Relaxed structures: Fe5AlSi4

In Fe5AlSi4, every Fe atom was replaced by Cr, Mn or Co. Each began in the structure of Fe5AlSi4, and the atoms and the lattice relaxed within its symmetry.

Cr5AlSi4 (P4/mmm), spin-polarized, relaxed in PBEsol (VASP):
{"group": "P4/mmm", "cell": {"a": 2.949, "c": 13.687}, "sites": [["Al", "1d", 0.5, 0.5, 0.5], ["Cr", "1a", 0, 0, 0], ["Cr", "2g", 0, 0, 0.1936], ["Cr", "2g", 0, 0, 0.3871], ["Si", "2h", 0.5, 0.5, 0.0968], ["Si", "2h", 0.5, 0.5, 0.2903]]}

Mn5AlSi4 (P4/mmm), spin-polarized, relaxed in PBEsol (VASP) (doubtful: it relaxed to a cell whose proportions differ from the given one's by over 8%):
{"group": "P4/mmm", "cell": {"a": 2.773, "c": 14.307}, "sites": [["Al", "1d", 0.5, 0.5, 0.5], ["Mn", "1a", 0, 0, 0], ["Mn", "2g", 0, 0, 0.1938], ["Mn", "2g", 0, 0, 0.3868], ["Si", "2h", 0.5, 0.5, 0.0963], ["Si", "2h", 0.5, 0.5, 0.2876]]}

Co5AlSi4 (P4/mmm), spin-polarized, relaxed in PBEsol (VASP):
{"group": "P4/mmm", "cell": {"a": 2.738, "c": 14.158}, "sites": [["Al", "1d", 0.5, 0.5, 0.5], ["Co", "1a", 0, 0, 0], ["Co", "2g", 0, 0, 0.1939], ["Co", "2g", 0, 0, 0.3849], ["Si", "2h", 0.5, 0.5, 0.098], ["Si", "2h", 0.5, 0.5, 0.2957]]}
